Relaxed structures: ScInAlN3

Superlattices of ScInAlN3 and ScInGaN3 were built with (001) interfaces. Each has n planes of Al and then n of Ga, and n was varied. Indices refer to the conventional cell of the ordered crystal (Imm2). Each stands free: its atoms and lattice relaxed, so the two kinds of layer share one in-plane lattice. The two pure crystals are given unstrained, in the same structure.

Sc2In2AlGaN6 (Pmm2), 2 + 2 superlattice, relaxed in PBE (VASP):
{"group": "Pmm2", "cell": {"a": 3.153, "b": 4.564, "c": 18.869}, "sites": [["Al", "1a", 0, 0, 0.9988], ["Al", "1d", 0.5, 0.5, 0.7501], ["Ga", "1a", 0, 0, 0.5003], ["Ga", "1d", 0.5, 0.5, 0.2491], ["In", "1a", 0, 0, 0.3321], ["In", "1a", 0, 0, 0.8338], ["In", "1d", 0.5, 0.5, 0.0813], ["In", "1d", 0.5, 0.5, 0.5847], ["N", "1b", 0, 0.5, 0.1725], ["N", "1b", 0, 0.5, 0.329], ["N", "1b", 0, 0.5, 0.4979], ["N", "1b", 0, 0.5, 0.6782], ["N", "1b", 0, 0.5, 0.8265], ["N", "1b", 0, 0.5, 0.9953], ["N", "1c", 0.5, 0, 0.0752], ["N", "1c", 0.5, 0, 0.2456], ["N", "1c", 0.5, 0, 0.4239], ["N", "1c", 0.5, 0, 0.5801], ["N", "1c", 0.5, 0, 0.7476], ["N", "1c", 0.5, 0, 0.9268], ["Sc", "1a", 0, 0, 0.1661], ["Sc", "1a", 0, 0, 0.6694], ["Sc", "1d", 0.5, 0.5, 0.4186], ["Sc", "1d", 0.5, 0.5, 0.917]]}
